Relaxed structures: SnGeSeTe

A uniaxial stress strained a sheet of SnGeSeTe along a shortest lattice vector. Positive strain is tensile. The atoms and the rest of the lattice relaxed, so that the only stress is the imposed one.

A sheet of SnGeSeTe, relaxed in rev-vdW-DF2 (VASP):
8
Lattice="4.2157 0 0 0 4.5639 0 0 0 21.9564" pbc="T T F"
Ge 0 2.692 6.535
Se 2.108 4.382 6.579
Se 0 2.243 9.038
Sn 2.108 0.335 9.263
Te 2.108 2.316 12.306
Ge 0 4.222 12.371
Te 0 4.539 15.119
Sn 2.108 2.091 15.224

A sheet of SnGeSeTe, -1.6% uniaxial strain along a shortest lattice vector, relaxed in rev-vdW-DF2 (VASP):
8
Lattice="4.1464 0 0 0 4.6386 0 0 0 21.9564" pbc="T T F"
Ge 0 2.786 6.564
Se 2.073 4.485 6.637
Se 0 2.306 9.069
Sn 2.073 0.401 9.327
Ge 0 4.222 12.199
Te 2.073 2.325 12.382
Te 0 4.6 14.941
Sn 2.073 2.068 15.316

A sheet of SnGeSeTe, -0.8% uniaxial strain along a shortest lattice vector, relaxed in rev-vdW-DF2 (VASP):
8
Lattice="4.1802 0 0 0 4.6075 0 0 0 21.9564" pbc="T T F"
Ge 0 2.755 6.552
Se 2.09 4.449 6.614
Se 0 2.285 9.056
Sn 2.09 0.381 9.3
Te 2.09 2.316 12.343
Ge 0 4.218 12.279
Te 0 4.566 15.024
Sn 2.09 2.069 15.268

A sheet of SnGeSeTe, +0.8% uniaxial strain along a shortest lattice vector, relaxed in rev-vdW-DF2 (VASP):
8
Lattice="4.2476 0 0 0 4.5332 0 0 0 21.9564" pbc="T T F"
Ge 0 2.673 6.538
Se 2.124 4.356 6.567
Se 0 2.232 9.042
Sn 2.124 0.325 9.25
Te 2.124 2.297 12.302
Ge 0 4.199 12.386
Te 0 4.504 15.134
Sn 2.124 2.08 15.218

A sheet of SnGeSeTe, +1.6% uniaxial strain along a shortest lattice vector, relaxed in rev-vdW-DF2 (VASP):
8
Lattice="4.2813 0 0 0 4.5021 0 0 0 21.9564" pbc="T T F"
Ge 0 2.652 6.543
Se 2.141 4.329 6.555
Se 0 2.22 9.047
Sn 2.141 0.314 9.237
Te 2.141 2.279 12.298
Ge 0 4.175 12.397
Te 0 4.47 15.146
Sn 2.141 2.071 15.213

A sheet of SnGeSeTe, +1.6% uniaxial strain along a shortest lattice vector, other dimensions held, relaxed in rev-vdW-DF2 (VASP):
8
Lattice="4.2813 0 0 0 4.5611 0 0 0 21.9564" pbc="T T F"
Ge 0 2.698 6.551
Se 2.141 4.37 6.582
Se 0 2.238 9.05
Sn 2.141 0.342 9.257
Te 2.141 2.324 12.307
Ge 0 4.216 12.362
Te 0 4.538 15.106
Sn 2.141 2.08 15.219
